Orthorhombic VTa2NbO8 from first principles

The starting structure is that of TaO2 (P4_2/mnm), with 1/4 of the Ta replaced by V and 1/4 of the Ta replaced by Nb in one ordered arrangement.

How was it computed?
Structure relaxed by PBEsol in the program VASP. Also run on that structure: rSCAN (VASP). Relaxed separately: the machine-learned potential CHGNet 0.3.0.

Computing times, on virtual CPUs of a shared server
Method | k-points | One run
PBEsol (VASP) | 7×7×6 | 4.7 min on 8 CPUs
rSCAN (VASP) | 7×7×6 | 8.5 min on 8 CPUs
CHGNet 0.3.0 | n/a | under 1 s on 1 CPU
One run is the wall time to compute the 12-atom cell from scratch, at fixed geometry with those k-points, plus any analysis of its bands, orbitals and charges, which differs between methods.

PBEsol often misses the gap of magnetic compounds like this one. The spins were started parallel, and another order may lie lower.

Where are the atoms?
The crystal is orthorhombic (Cmmm). Its primitive cell in extended XYZ format, in Å:
12
Lattice="0 -3.3658 3.3998 0 3.3658 3.3998 -5.9553 0 0" pbc="T T T"
O 0 0 4.784
O 0 0 2.015
O -4.439 -1.997 3.4
O -4.439 1.997 3.4
O -2.978 0 4.772
O -2.978 0 2.028
O -1.516 -1.997 3.4
O -1.516 1.997 3.4
V 0 0 0
Nb -2.978 0 0
Ta -4.507 0 3.4
Ta -1.449 0 3.4

What does the calculation predict?
Property | Method and value
Formation energy (eV/atom) | PBEsol gives −2.677
Spin moment per atom (μB) | PBEsol gives 0.26, rSCAN gives 0.30
Volume per atom (Å³) | PBEsol gives 11.36, CHGNet 0.3.0 gives 12.10
Bulk modulus (GPa) | CHGNet 0.3.0 gives 160

It has no band gap in PBEsol, and the states at the Fermi level are mainly V d, Ta d and Nb d. Local-orbital PBEsol in the program CP2K has no result, as it didn't converge within the allowed steps.

What is known of its stability?
At 0 K, CHGNet 0.3.0 finds no imaginary vibration in a supercell of 48 atoms.